Relaxed structures: Ti3MoAl2

Biaxial strain was applied to Ti3MoAl2 in the (100) plane. Positive strain is tensile. Indices refer to the conventional cell of the ordered crystal (Cmmm). On the cubic axes of the simpler crystal in which Al and Mo aren't told apart, (100) is of the type {110}. The atoms and the rest of the lattice relaxed, so that the only stress is the imposed one.

Ti3MoAl2 (Cmmm), relaxed in r2SCAN (VASP):
{"group": "Cmmm", "cell": {"a": 4.528, "b": 13.578, "c": 6.239}, "sites": [["Al", "2b", 0, 0.5, 0], ["Al", "2c", 0, 0.5, 0.5], ["Al", "4j", 0, 0.164, 0.5], ["Mo", "4i", 0, 0.1617, 0], ["Ti", "4k", 0, 0, 0.2485], ["Ti", "8n", 0, 0.3285, 0.2382]]}

Ti3MoAl2 (Cmmm), relaxed in PBEsol (VASP):
{"group": "Cmmm", "cell": {"a": 4.493, "b": 13.461, "c": 6.207}, "sites": [["Al", "2b", 0, 0.5, 0], ["Al", "2c", 0, 0.5, 0.5], ["Al", "4j", 0, 0.1641, 0.5], ["Mo", "4i", 0, 0.1619, 0], ["Ti", "4k", 0, 0, 0.2483], ["Ti", "8n", 0, 0.328, 0.2369]]}

Ti3MoAl2 (Cmmm), -3% biaxial strain in the (100) plane, relaxed in r2SCAN (VASP):
{"group": "Cmmm", "cell": {"a": 4.611, "b": 13.17, "c": 6.052}, "sites": [["Al", "2b", 0, 0.5, 0], ["Al", "2c", 0, 0.5, 0.5], ["Al", "4j", 0, 0.1637, 0.5], ["Mo", "4i", 0, 0.1624, 0], ["Ti", "4k", 0, 0, 0.2483], ["Ti", "8n", 0, 0.3281, 0.2413]]}

Ti3MoAl2 (Cmmm), -3% biaxial strain in the (100) plane, relaxed in PBEsol (VASP):
{"group": "Cmmm", "cell": {"a": 4.579, "b": 13.058, "c": 6.02}, "sites": [["Al", "2b", 0, 0.5, 0], ["Al", "2c", 0, 0.5, 0.5], ["Al", "4j", 0, 0.1638, 0.5], ["Mo", "4i", 0, 0.1626, 0], ["Ti", "4k", 0, 0, 0.2481], ["Ti", "8n", 0, 0.3276, 0.2404]]}

Ti3MoAl2 (Cmmm), -1.5% biaxial strain in the (100) plane, relaxed in r2SCAN (VASP):
{"group": "Cmmm", "cell": {"a": 4.57, "b": 13.374, "c": 6.146}, "sites": [["Al", "2b", 0, 0.5, 0], ["Al", "2c", 0, 0.5, 0.5], ["Al", "4j", 0, 0.1639, 0.5], ["Mo", "4i", 0, 0.162, 0], ["Ti", "4k", 0, 0, 0.2484], ["Ti", "8n", 0, 0.3283, 0.2398]]}

Ti3MoAl2 (Cmmm), -1.5% biaxial strain in the (100) plane, relaxed in PBEsol (VASP):
{"group": "Cmmm", "cell": {"a": 4.536, "b": 13.26, "c": 6.113}, "sites": [["Al", "2b", 0, 0.5, 0], ["Al", "2c", 0, 0.5, 0.5], ["Al", "4j", 0, 0.1639, 0.5], ["Mo", "4i", 0, 0.1623, 0], ["Ti", "4k", 0, 0, 0.2482], ["Ti", "8n", 0, 0.3278, 0.2387]]}

Ti3MoAl2 (Cmmm), +1.5% biaxial strain in the (100) plane, relaxed in r2SCAN (VASP):
{"group": "Cmmm", "cell": {"a": 4.486, "b": 13.781, "c": 6.333}, "sites": [["Al", "2b", 0, 0.5, 0], ["Al", "2c", 0, 0.5, 0.5], ["Al", "4j", 0, 0.1642, 0.5], ["Mo", "4i", 0, 0.1613, 0], ["Ti", "4k", 0, 0, 0.2486], ["Ti", "8n", 0, 0.3288, 0.2366]]}

Ti3MoAl2 (Cmmm), +1.5% biaxial strain in the (100) plane, relaxed in PBEsol (VASP):
{"group": "Cmmm", "cell": {"a": 4.45, "b": 13.664, "c": 6.3}, "sites": [["Al", "2b", 0, 0.5, 0], ["Al", "2c", 0, 0.5, 0.5], ["Al", "4j", 0, 0.1644, 0.5], ["Mo", "4i", 0, 0.1616, 0], ["Ti", "4k", 0, 0, 0.2485], ["Ti", "8n", 0, 0.3282, 0.2351]]}

Ti3MoAl2 (Cmmm), +3% biaxial strain in the (100) plane, relaxed in r2SCAN (VASP):
{"group": "Cmmm", "cell": {"a": 4.443, "b": 13.985, "c": 6.426}, "sites": [["Al", "2b", 0, 0.5, 0], ["Al", "2c", 0, 0.5, 0.5], ["Al", "4j", 0, 0.1645, 0.5], ["Mo", "4i", 0, 0.1611, 0], ["Ti", "4k", 0, 0, 0.249], ["Ti", "8n", 0, 0.3291, 0.2349]]}

Ti3MoAl2 (Cmmm), +3% biaxial strain in the (100) plane, relaxed in PBEsol (VASP):
{"group": "Cmmm", "cell": {"a": 4.406, "b": 13.865, "c": 6.393}, "sites": [["Al", "2b", 0, 0.5, 0], ["Al", "2c", 0, 0.5, 0.5], ["Al", "4j", 0, 0.1647, 0.5], ["Mo", "4i", 0, 0.1613, 0], ["Ti", "4k", 0, 0, 0.2489], ["Ti", "8n", 0, 0.3285, 0.2333]]}

Ti3MoAl2 (Cmmm), +3% biaxial strain in the (100) plane, other dimensions held, relaxed in r2SCAN (VASP):
{"group": "Cmmm", "cell": {"a": 4.528, "b": 13.985, "c": 6.426}, "sites": [["Al", "2b", 0, 0.5, 0], ["Al", "2c", 0, 0.5, 0.5], ["Al", "4j", 0, 0.1642, 0.5], ["Mo", "4i", 0, 0.1614, 0], ["Ti", "4k", 0, 0, 0.2479], ["Ti", "8n", 0, 0.3285, 0.2347]]}

Ti3MoAl2 (Cmmm), +3% biaxial strain in the (100) plane, other dimensions held, relaxed in PBEsol (VASP):
{"group": "Cmmm", "cell": {"a": 4.493, "b": 13.865, "c": 6.393}, "sites": [["Al", "2b", 0, 0.5, 0], ["Al", "2c", 0, 0.5, 0.5], ["Al", "4j", 0, 0.1643, 0.5], ["Mo", "4i", 0, 0.1617, 0], ["Ti", "4k", 0, 0, 0.2477], ["Ti", "8n", 0, 0.3279, 0.233]]}
